Relaxed structures: CrAu3

Films of CrAu3 with (111) faces were cut to different thicknesses. Each has the bulk's composition, and bare surfaces. The in-plane lattice was held at the bulk's, and all atoms relaxed.

The (111) surface of CrAu3 (Pm-3m), 4.7 Å film, spin-polarized, relaxed in PBEsol (Quantum ESPRESSO):
8
Lattice="5.716 0 0 -2.858 4.9502 0 0 0 15.3334" pbc="T T F"
Au 0 1.647 6.414
Au -1.432 4.127 6.414
Au 1.432 4.127 6.414
Cr 2.858 1.65 6.705
Cr 0 3.3 8.628
Au 1.426 0.823 8.919
Au 4.29 0.823 8.919
Au 2.858 3.304 8.919

The (111) surface of CrAu3 (Pm-3m), 7.0 Å film, spin-polarized, relaxed in PBEsol (Quantum ESPRESSO):
12
Lattice="5.716 0 0 -2.858 4.9502 0 0 0 17.6667" pbc="T T F"
Au 0 1.669 6.478
Cr 2.858 1.65 6.535
Au -1.412 4.116 6.478
Au 1.412 4.116 6.478
Au 1.429 0.825 8.833
Au 4.287 0.825 8.833
Cr 0 3.3 8.833
Au 2.858 3.3 8.833
Cr 0 0 11.132
Au -1.413 2.485 11.188
Au 1.413 2.485 11.188
Au 0 4.931 11.188

The (111) surface of CrAu3 (Pm-3m), 9.3 Å film, spin-polarized, relaxed in PBEsol (Quantum ESPRESSO):
16
Lattice="5.716 0 0 -2.858 4.9502 0 0 0 20.0001" pbc="T T F"
Au 0 1.663 6.478
Au -1.418 4.119 6.478
Au 1.418 4.119 6.478
Cr 2.858 1.65 6.56
Au 1.421 0.82 8.849
Au 4.295 0.82 8.849
Cr 0 3.3 8.772
Au 2.858 3.309 8.849
Cr 0 0 11.228
Au -1.421 2.48 11.151
Au 1.421 2.48 11.151
Au 0 4.941 11.151
Cr 2.858 1.65 13.44
Au 0 1.637 13.522
Au -1.44 4.132 13.522
Au 1.44 4.132 13.522
